Cd5S4Te (I-4)

Cd5S4Te was modelled from Zn5S4Te (I-4; itself made from ZnS by substitution) by replacing Zn by Cd.

VASP relaxed the cell in HSE06, with PBE PAW potentials (S, Cd, Te_GW), a 450 eV cutoff, Gaussian smearing of 0.02 eV, 25% exact exchange screened at 0.2 1/Å, and energies, forces and stresses corrected to twice the k-points along each axis by r2SCAN's change. A copy was also relaxed with r2SCAN (VASP).

Computing times, on virtual CPUs of a shared AMD EPYC server
Method | k-points | One run
HSE06 (VASP) | 3×3×3 | 6.3 min on 16 CPUs
r2SCAN (VASP) | 6×6×6 | 3.2 min on 12 CPUs
r2SCAN+rVV10 (VASP) | 6×6×6 | 11 min on 6 CPUs
v2-sregTM (VASP) | 6×6×6 | 4.1 min on 4 CPUs
DD-RSH-CAM (VASP) | 3×3×3 | 4.5 min on 16 CPUs
One run is the wall time to compute the 10-atom cell from scratch, at fixed geometry with those k-points, plus any analysis of its bands, orbitals and charges, which differs between methods. One run of DD-RSH-CAM (VASP) leaves out the run for its permittivity. Semilocal runs correct the energies, forces and stresses of HSE06 (VASP) for a coarse k-mesh, and a single run's time leaves them out.

Spin-orbit coupling is left out of the properties listed below, though the crystal holds Te. The formation energy's elemental references include the S8 molecule. The HSE06 k-mesh is coarse, which can put its gap about 0.05 eV off.

Property | HSE06 | r2SCAN
Band gap (eV) | 1.87 | 1.37
Formation energy (eV/atom) | −0.695 | −0.734
Volume per atom (Å³) | 27.25 | 27.16

In HSE06 the gap is direct; the valence edge is mainly S p and Te p; the conduction edge is mainly Cd s and S s. PBEsol in the program VASP disagrees on the band gap, giving 0.85 eV. Local-orbital LDA in the program SIESTA disagrees on the volume per atom, giving 25.20 Å³.

At 0 K, the machine-learned potential SevenNet-0 finds no imaginary vibration in a supercell of 80 atoms.

The crystal is tetragonal (I-4). Its primitive cell in JSON:
{"lattice_angstrom": [[-4.7553, 4.7553, 3.013], [4.7553, -4.7553, 3.013], [4.7553, 4.7553, -3.013]], "species": ["S", "S", "S", "S", "Cd", "Cd", "Cd", "Cd", "Cd", "Te"], "fractional": [[0.65, 0.5545, 0.7068], [0.8478, 0.9432, 0.2932], [0.4455, 0.1522, 0.0955], [0.0568, 0.35, 0.9045], [0.7642, 0.5847, 0.3962], [0.4153, 0.8116, 0.1795], [0.0, 0.0, 0.0], [0.6321, 0.2358, 0.8205], [0.1884, 0.3679, 0.6038], [0.25, 0.75, 0.5]]}